Relaxed structures: MgLaYAl

In MgLaYAl, every Mg atom was replaced by Zn, Cd or In. Each began in the structure of MgLaYAl, and the atoms and the lattice relaxed within its symmetry.

MgLaYAl (F-43m), relaxed in r2SCAN-L (VASP):
{"group": "F-43m", "cell": {"a": 7.53}, "sites": [["Al", "4d", 0.25, 0.25, 0.75], ["La", "4a", 0, 0, 0], ["Mg", "4c", 0.25, 0.25, 0.25], ["Y", "4b", 0, 0, 0.5]]}

ZnLaYAl (F-43m), relaxed in LDA (VASP):
{"group": "F-43m", "cell": {"a": 7.221}, "sites": [["Al", "4d", 0.25, 0.25, 0.75], ["La", "4a", 0, 0, 0], ["Y", "4b", 0, 0, 0.5], ["Zn", "4c", 0.25, 0.25, 0.25]]}

ZnLaYAl (F-43m), relaxed in r2SCAN-L (VASP):
{"group": "F-43m", "cell": {"a": 7.36}, "sites": [["Al", "4d", 0.25, 0.25, 0.75], ["La", "4a", 0, 0, 0], ["Y", "4b", 0, 0, 0.5], ["Zn", "4c", 0.25, 0.25, 0.25]]}

CdLaYAl (F-43m), relaxed in LDA (VASP):
{"group": "F-43m", "cell": {"a": 7.392}, "sites": [["Al", "4d", 0.25, 0.25, 0.75], ["Cd", "4c", 0.25, 0.25, 0.25], ["La", "4a", 0, 0, 0], ["Y", "4b", 0, 0, 0.5]]}

CdLaYAl (F-43m), relaxed in r2SCAN-L (VASP):
{"group": "F-43m", "cell": {"a": 7.547}, "sites": [["Al", "4d", 0.25, 0.25, 0.75], ["Cd", "4c", 0.25, 0.25, 0.25], ["La", "4a", 0, 0, 0], ["Y", "4b", 0, 0, 0.5]]}

InLaYAl (F-43m), relaxed in r2SCAN-L (VASP):
{"group": "F-43m", "cell": {"a": 7.557}, "sites": [["Al", "4d", 0.25, 0.25, 0.75], ["In", "4c", 0.25, 0.25, 0.25], ["La", "4a", 0, 0, 0], ["Y", "4b", 0, 0, 0.5]]}

CdLaYAl (F-43m), held on the lattice of MgLaYAl, relaxed in r2SCAN (our DFT code):
{"group": "F-43m", "cell": {"a": 7.568}, "sites": [["Al", "4d", 0.25, 0.25, 0.75], ["Cd", "4c", 0.25, 0.25, 0.25], ["La", "4a", 0, 0, 0], ["Y", "4b", 0, 0, 0.5]]}

CdLaYAl (F-43m), held on the lattice of MgLaYAl, relaxed in PBEsol (our DFT code):
{"group": "F-43m", "cell": {"a": 7.466}, "sites": [["Al", "4d", 0.25, 0.25, 0.75], ["Cd", "4c", 0.25, 0.25, 0.25], ["La", "4a", 0, 0, 0], ["Y", "4b", 0, 0, 0.5]]}

CdLaYAl (F-43m), held on the lattice of MgLaYAl, relaxed in LDA (VASP):
{"group": "F-43m", "cell": {"a": 7.39}, "sites": [["Al", "4d", 0.25, 0.25, 0.75], ["Cd", "4c", 0.25, 0.25, 0.25], ["La", "4a", 0, 0, 0], ["Y", "4b", 0, 0, 0.5]]}

CdLaYAl (F-43m), held on the lattice of MgLaYAl, relaxed in r2SCAN-L (VASP):
{"group": "F-43m", "cell": {"a": 7.529}, "sites": [["Al", "4d", 0.25, 0.25, 0.75], ["Cd", "4c", 0.25, 0.25, 0.25], ["La", "4a", 0, 0, 0], ["Y", "4b", 0, 0, 0.5]]}

CdLaYAl (F-43m), held on the lattice of MgLaYAl, relaxed in HSE06 (our DFT code):
{"group": "F-43m", "cell": {"a": 7.557}, "sites": [["Al", "4d", 0.25, 0.25, 0.75], ["Cd", "4c", 0.25, 0.25, 0.25], ["La", "4a", 0, 0, 0], ["Y", "4b", 0, 0, 0.5]]}
